Magnetic moments of K2CoV2O7 (P-421m)

The starting structure is Materials Project mp-1190373.

VASP relaxed the atoms and the lattice in PBE+U, with PBE PAW potentials (O, K_sv, V_pv, Co), a 520 eV cutoff, Gaussian smearing of 0.05 eV, U = 3.25 eV on V d, U = 3.32 eV on Co d and 3×3×4 k-points along the computed cell's own vectors. r2SCAN was run once at that geometry, with no U, from the same starting spins. The spins are collinear and spin–orbit coupling is left out, so no moment has an orbital part. An atom's moment is the part within a sphere round it, so the atoms' moments needn't add up to the cell's. In a test, such moments on V to Ni lay typically 0.2 to 0.4 μB from measured ordered moments. In a test, a search of spin orders like the one below ended with antiparallel spins for three in four known antiferromagnets, and with parallel ones for seven in eight ferromagnets.

Computing times, on virtual CPUs of a shared server
Method | k-points | Work | Runs | Total CPU time
PBE+U (VASP) | 3×3×4 | 1 cell of 24 atoms, relaxed | 6 | 2.3 h
r2SCAN (VASP) | 3×3×4 | 1 cell of 24 atoms, fixed geometry | 1 | 53 min
A total includes any relaxation, mostly from another method's geometry, and further runs for band edges, spin states, other properties or references, whose cells and meshes can differ.

The PBE+U formation energy is against the pure elements, each relaxed by the same method but with no U on V or Co. It includes the fitted corrections of Wang et al. (2021) that the Materials Project uses: −0.687 eV for each O, −1.700 eV for each V and −1.638 eV for each Co. In a test on known compounds, such values lay typically 0.05 eV per atom from measured enthalpies, and over 0.18 in one case of ten. It doesn't show whether the crystal is stable against other compounds.

The crystal is tetragonal (P-421m). Its 24-atom cell in fractional coordinates:
a, b, c = 8.578, 8.578, 5.718 Å; α, β, γ = 90°, 90°, 90°
O 0 0.5 0.157
O 0.5 0 0.843
O 0.1447 0.3553 0.7555
O 0.3553 0.8553 0.2445
O 0.8553 0.6447 0.7555
O 0.6447 0.1447 0.2445
O 0.3221 0.4105 0.1679
O 0.1779 0.9105 0.8321
O 0.6779 0.5895 0.1679
O 0.8221 0.0895 0.8321
O 0.5895 0.3221 0.8321
O 0.9105 0.8221 0.1679
O 0.4105 0.6779 0.8321
O 0.0895 0.1779 0.1679
K 0.162 0.662 0.5103
K 0.338 0.162 0.4897
K 0.838 0.338 0.5103
K 0.662 0.838 0.4897
V 0.6424 0.1424 0.9507
V 0.1424 0.3576 0.0493
V 0.3576 0.8576 0.9507
V 0.8576 0.6424 0.0493
Co 0.5 0.5 0
Co 0 0 0

Spin moments in μB, in the same order of atoms:
PBE+U: 0.00 0.00 0.02 0.02 0.02 0.02 0.03 0.03 0.03 0.03 0.03 0.03 0.03 0.03 0.00 0.00 0.00 0.00 0.04 0.04 0.04 0.04 2.68 2.68
r2SCAN: 0.00 0.00 0.03 0.03 0.03 0.03 0.05 0.05 0.05 0.05 0.05 0.05 0.05 0.05 0.00 0.00 0.00 0.00 0.01 0.01 0.01 0.01 2.64 2.64

Property | Method and value
Net spin moment of the 24-atom cell | PBE+U gives 6.00 μB, r2SCAN gives 5.99 μB
Formation energy | PBE+U gives −2.276 eV/atom
Volume | PBE+U gives 17.53 Å³ per atom

In PBE+U the state given has parallel spins, and a gap at the computed k-points. Its spins started with sizes of 3 μB on V and 4 μB on Co. The crystal was first relaxed from a start with parallel spins, and one other pattern of signs was then tried at that geometry. The first state is the one given. The other had antiparallel spins that cancel, and lay within 1 meV per atom of Co of it, above or below. So small a difference leaves the true order open. The relaxation kept the symmetry of the atoms and their starting spins. Any distortions of under 0.02 Å were then averaged out.

The measured lattice constant a is 8.4574 Å (Ben Yahia et al., 2015), while PBE+U gives 8.578 Å. The measured lattice constant c is 5.5729 Å (Ben Yahia et al., 2015), while PBE+U gives 5.718 Å.